Relaxed structures: C2ZnN2

Hydrostatic pressure was applied to C2ZnN2. The atoms and the lattice relaxed at each pressure.

C2ZnN2 (I-42d), relaxed in HSE06+D3 (VASP):
{"group": "I-42d", "cell": {"a": 8.994, "c": 10.551}, "sites": [["C", "16e", 0.0609, 0.2138, 0.8117], ["N", "16e", 0.052, 0.6979, 0.4888], ["Zn", "8d", 0.2013, 0.75, 0.625]]}

C2ZnN2 (I-42d), at 4 GPa, relaxed in HSE06+D3 (VASP):
{"group": "I-42d", "cell": {"a": 8.675, "c": 7.987}, "sites": [["C", "16e", 0.0392, 0.183, 0.8267], ["N", "16e", 0.0904, 0.6923, 0.4544], ["Zn", "8d", 0.2448, 0.75, 0.125]]}

C2ZnN2 (I-42d), at 4 GPa, relaxed in rVV10 (our DFT code):
{"group": "I-42d", "cell": {"a": 8.69, "c": 7.833}, "sites": [["C", "16e", 0.0391, 0.1802, 0.8262], ["N", "16e", 0.0916, 0.692, 0.4522], ["Zn", "8d", 0.2384, 0.75, 0.125]]}

C2ZnN2 (I-42d), at 4 GPa, relaxed in r2SCAN+D3(BJ) (our DFT code):
{"group": "I-42d", "cell": {"a": 8.657, "c": 7.715}, "sites": [["C", "16e", 0.0398, 0.1834, 0.8273], ["N", "16e", 0.0908, 0.6935, 0.4502], ["Zn", "8d", 0.2433, 0.75, 0.125]]}

C2ZnN2 (I-42d), at 8 GPa, relaxed in HSE06+D3 (VASP):
{"group": "I-42d", "cell": {"a": 8.56, "c": 7.402}, "sites": [["C", "16e", 0.0367, 0.1741, 0.8236], ["N", "16e", 0.0957, 0.6867, 0.4507], ["Zn", "8d", 0.2309, 0.75, 0.125]]}

C2ZnN2 (I-42d), at 8 GPa, relaxed in rVV10 (our DFT code):
{"group": "I-42d", "cell": {"a": 8.589, "c": 7.327}, "sites": [["C", "16e", 0.0381, 0.172, 0.8207], ["N", "16e", 0.0953, 0.6845, 0.45], ["Zn", "8d", 0.2278, 0.75, 0.125]]}

C2ZnN2 (I-42d), at 8 GPa, relaxed in r2SCAN+D3(BJ) (our DFT code):
{"group": "I-42d", "cell": {"a": 8.54, "c": 7.24}, "sites": [["C", "16e", 0.038, 0.1746, 0.8226], ["N", "16e", 0.0952, 0.6863, 0.4483], ["Zn", "8d", 0.2316, 0.75, 0.125]]}

C2ZnN2 (I-42d), at 12 GPa, relaxed in HSE06+D3 (VASP):
{"group": "I-42d", "cell": {"a": 8.496, "c": 6.997}, "sites": [["C", "16e", 0.0366, 0.1681, 0.8178], ["N", "16e", 0.0977, 0.6791, 0.4501], ["Zn", "8d", 0.2236, 0.75, 0.125]]}

C2ZnN2 (I-42d), at 12 GPa, relaxed in rVV10 (our DFT code):
{"group": "I-42d", "cell": {"a": 8.525, "c": 6.953}, "sites": [["C", "16e", 0.0383, 0.1664, 0.8143], ["N", "16e", 0.0968, 0.6769, 0.4497], ["Zn", "8d", 0.2217, 0.75, 0.125]]}

C2ZnN2 (I-42d), at 12 GPa, relaxed in r2SCAN+D3(BJ) (our DFT code):
{"group": "I-42d", "cell": {"a": 8.466, "c": 6.912}, "sites": [["C", "16e", 0.0378, 0.1686, 0.817], ["N", "16e", 0.0972, 0.6796, 0.4481], ["Zn", "8d", 0.2247, 0.75, 0.125]]}
